Crystal record: NaVCl6 (R-3)

NaVCl6 was modelled from RbNbCl6 (R-3) by replacing Nb by V, then replacing Rb by Na.

Structure relaxed by r2SCAN in our DFT code. Also run on that structure: the hybrid HSE06 (our DFT code). Relaxed separately: PBEsol (our DFT code) and the machine-learned potential PET-OMAD-S.

Computing times, on virtual CPUs of a shared AMD EPYC server
Method | k-points | One run
r2SCAN (our DFT code) | 5×5×5 | 32 s on 1 CPU
PBEsol (our DFT code) | 5×5×5 | 20 s on 1 CPU
rSCAN (GPAW) | 5×5×5 | not given
DD-PBE0 (VASP) | 3×3×3 | not given
HSE06 (our DFT code) | 3×3×3 | 36 s on 1 CPU
PET-OMAD-S | n/a | under 1 s on 1 CPU
One run is the wall time to compute the 8-atom cell from scratch, at fixed geometry with those k-points, plus any analysis of its bands, orbitals and charges, which differs between methods. One run of DD-PBE0 (VASP) leaves out the run for its permittivity.

The cell's proportions changed by 35% as it relaxed.

Property | r2SCAN | HSE06 | PBEsol | PET-OMAD-S
Band gap (eV) | 1.06 | 1.97 | 0.87 | n/a
Formation energy (eV/atom) | −1.370 | n/a | −1.211 | −1.192
Volume per atom (Å³) | 26.77 | n/a | 25.88 | 25.32
Bulk modulus (GPa) | n/a | n/a | 6 | 7
Shear modulus (GPa) | n/a | n/a | 3 | 3
Debye temperature from elasticity (K) | n/a | n/a | 131 | 133

In r2SCAN the gap is indirect; the valence edge is mainly Cl p; the conduction edge is mainly V d. Local-orbital LDA in the program CP2K disagrees on the volume per atom, giving 21.64 Å³. The hybrid DD-PBE0 in the program VASP disagrees on the band gap, giving 2.52 eV. AM05 in the program Quantum ESPRESSO has no result, as it relaxes the crystal to another structure.

At 0 K, r2SCAN finds no imaginary vibration at the zone centre.

data_NaVCl6
_symmetry_space_group_name_H-M 'R-3'
_symmetry_Int_Tables_number 148
_cell_length_a 10.346
_cell_length_b 10.346
_cell_length_c 6.929
_cell_angle_alpha 90
_cell_angle_beta 90
_cell_angle_gamma 120
loop_
_atom_site_label
_atom_site_fract_x
_atom_site_fract_y
_atom_site_fract_z
Cl1 0.1873 0.0185 0.3106
Na1 0 0 0
V1 0 0 0.5